Monoclinic Ti4SeTe7 from first principles

Ti4SeTe7 was derived from Mo4SeTe7 (Pm; itself made from MoTe2 by substitution) by replacing Mo by Ti.

How was it computed?
We optimised the atoms and lattice with plane-wave r2SCAN+rVV10 in VASP, keeping the symmetry. For comparison we relaxed it with rev-vdW-DF2 (VASP).

Computing times, on virtual CPUs of a shared Intel Xeon server
Method | k-points | One run
r2SCAN+rVV10 (VASP) | 6×9×3 | 3.7 min on 16 CPUs
rev-vdW-DF2 (VASP) | 6×9×3 | 2.8 min on 16 CPUs
r2SCAN (VASP) | 6×9×3 | 3.8 min on 8 CPUs
One run is the wall time to compute the 12-atom cell from scratch, at fixed geometry with those k-points, plus any analysis of its bands, orbitals and charges, which differs between methods.

What does the calculation predict?
Property | r2SCAN+rVV10 | rev-vdW-DF2
Formation energy (eV/atom) | −0.777 | −0.654
Volume per atom (Å³) | 27.57 | 26.79

It has no band gap in r2SCAN+rVV10.

Where are the atoms?
data_Ti4SeTe7
_symmetry_space_group_name_H-M 'Pm'
_symmetry_Int_Tables_number 6
_cell_length_a 6.449
_cell_length_b 3.726
_cell_length_c 13.77
_cell_angle_alpha 90
_cell_angle_beta 90.12
_cell_angle_gamma 90
loop_
_atom_site_label
_atom_site_fract_x
_atom_site_fract_y
_atom_site_fract_z
Se1 0.1693 0 0.3641
Ti1 0.8425 0 0.2554
Ti2 0.6647 0.5 0.7485
Ti3 0.3273 0.5 0.2578
Ti4 0.1652 0 0.7485
Te1 0.8315 0 0.6203
Te2 0.6662 0.5 0.1284
Te3 0.6691 0.5 0.3818
Te4 0.8321 0 0.877
Te5 0.3306 0.5 0.6197
Te6 0.1689 0 0.1218
Te7 0.3325 0.5 0.8768